Relaxed structures: NbW3Te8

In NbW3Te8, one Nb atom in 4 was replaced by V, In or Sn. All runs used one cell of 48 atoms, in which the atoms and the lattice relaxed.

V substituting for Nb in NbW3Te8 (Pm), 1 in 4, relaxed in PBE+D3(BJ):
48
Lattice="-6.3428 6.9983 -0.2035 6.3428 6.9983 0.2035 5.8567 0 -13.0549" pbc="T T T"
W -0.028 6.994 -13.025
W 6.314 3.503 -12.822
W 6.313 6.993 -12.832
W 6.313 10.503 -12.832
Te 3.756 3.5 -11.619
Te 3.759 6.999 -11.616
Te 3.759 10.496 -11.616
Te 10.099 6.998 -11.415
Te 0.564 5.244 -11.035
Te 0.562 8.748 -11.037
Te 6.907 5.254 -10.832
Te 6.903 8.748 -10.844
Te 4.036 1.75 -8.473
Te 4.014 5.242 -8.472
Te 4.014 12.254 -8.472
Te 4.118 8.748 -8.432
Te 0.94 3.456 -7.903
Te 0.989 7.003 -7.937
Te 0.989 10.493 -7.937
Te 7.283 7.041 -7.7
W -2.978 7.006 -6.699
W 3.365 3.491 -6.496
Nb -0.681 5.254 -6.454
W 3.398 7.012 -6.495
W 3.398 10.484 -6.495
Nb -0.685 8.748 -6.441
Nb 5.662 5.243 -6.251
V 5.654 8.748 -6.25
Te 1.707 1.75 -5.084
Te 1.782 5.259 -5.035
Te 1.791 8.748 -5.025
Te 1.782 12.237 -5.035
Te -1.41 6.99 -4.448
Te 4.993 7.05 -4.295
Te 4.993 10.446 -4.295
Te 4.933 3.507 -4.244
Te -4.224 7.001 -2.128
Te 2.119 3.497 -1.925
Te 2.131 6.997 -1.927
Te 2.131 10.499 -1.927
Te -1.07 5.244 -1.35
Te -1.071 8.748 -1.345
Te 5.273 5.253 -1.147
Te 5.277 8.748 -1.133
W -3.627 5.251 -0.139
W -3.629 8.748 -0.137
W 2.716 5.246 0.065
W 2.715 8.748 0.063

In substituting for Nb in NbW3Te8 (Pm), 1 in 4, relaxed in PBE+D3(BJ):
48
Lattice="-6.3682 7.0196 -0.2186 6.3682 7.0196 0.2186 5.8541 0 -13.1948" pbc="T T T"
W -0.132 7.019 -13.191
W 6.236 3.511 -12.973
W 6.239 7.014 -12.975
W 6.239 10.535 -12.975
Te 3.67 3.505 -11.759
Te 3.669 7.02 -11.76
Te 3.669 10.529 -11.76
Te 10.038 7.025 -11.54
Te 0.455 5.266 -11.201
Te 0.458 8.775 -11.205
Te 6.823 5.264 -10.982
Te 6.822 8.775 -10.989
Te 3.876 8.775 -8.591
Te 4.135 1.755 -8.538
Te 4.13 5.244 -8.534
Te 4.13 12.305 -8.534
Te 1.123 3.602 -8.094
Te 1.06 7.008 -8.055
Te 1.06 10.542 -8.055
Te 7.491 6.927 -7.876
W -2.931 7.057 -6.759
W 3.438 3.472 -6.54
Nb -0.639 5.327 -6.523
W 3.451 6.957 -6.542
Nb -0.575 8.775 -6.541
W 3.451 10.592 -6.542
Nb 5.729 5.202 -6.305
In 5.857 8.775 -6.334
Te 1.832 5.263 -5.106
Te 1.886 8.775 -5.095
Te 1.832 12.286 -5.106
Te 1.956 1.755 -4.972
Te -1.357 7.072 -4.511
Te 5.011 3.457 -4.292
Te 4.943 6.879 -4.259
Te 4.943 10.67 -4.259
Te -4.294 7.012 -2.13
Te 2.074 3.517 -1.911
Te 2.071 7.018 -1.923
Te 2.071 10.531 -1.923
Te -1.152 5.261 -1.347
Te -1.143 8.775 -1.335
Te 5.216 5.269 -1.129
Te 5.224 8.775 -1.134
W -3.718 5.259 -0.142
W -3.718 8.775 -0.148
W 2.65 5.27 0.076
W 2.649 8.775 0.064

Sn substituting for Nb in NbW3Te8 (Pm), 1 in 4, relaxed in PBE+D3(BJ):
48
Lattice="-6.3496 7.0216 -0.204 6.3496 7.0216 0.204 5.8689 0 -13.2465" pbc="T T T"
W -0.108 7.021 -13.227
W 6.242 3.512 -13.023
W 6.247 7.018 -13.02
W 6.247 10.536 -13.02
Te 3.686 3.506 -11.801
Te 3.684 7.018 -11.808
Te 3.684 10.536 -11.808
Te 10.035 7.026 -11.597
Te 0.481 5.27 -11.235
Te 0.485 8.777 -11.24
Te 6.831 5.262 -11.031
Te 6.826 8.777 -11.032
Te 3.846 8.777 -8.717
Te 4.145 1.755 -8.577
Te 4.146 5.256 -8.552
Te 4.146 12.298 -8.552
Te 1.144 3.617 -8.133
Te 1.084 7.011 -8.064
Te 1.084 10.543 -8.064
Te 7.494 6.915 -7.929
W -2.908 7.071 -6.776
W 3.441 3.461 -6.572
W 3.492 7.017 -6.584
Nb -0.556 8.777 -6.557
W 3.492 10.537 -6.584
Nb -0.613 5.325 -6.528
Sn 5.837 8.777 -6.381
Nb 5.737 5.207 -6.324
Te 1.88 5.287 -5.138
Te 1.91 8.777 -5.11
Te 1.88 12.266 -5.138
Te 1.954 1.755 -5
Te -1.341 7.075 -4.522
Te 5.009 3.458 -4.318
Te 4.949 6.865 -4.249
Te 4.949 10.689 -4.249
Te -4.294 7.01 -2.121
Te 2.056 3.523 -1.917
Te 2.052 7.023 -1.928
Te 2.052 10.531 -1.928
Te -1.156 5.266 -1.342
Te -1.147 8.777 -1.332
Te 5.193 5.266 -1.138
Te 5.198 8.777 -1.144
W -3.716 5.257 -0.133
W -3.716 8.777 -0.141
W 2.633 5.276 0.071
W 2.631 8.777 0.063
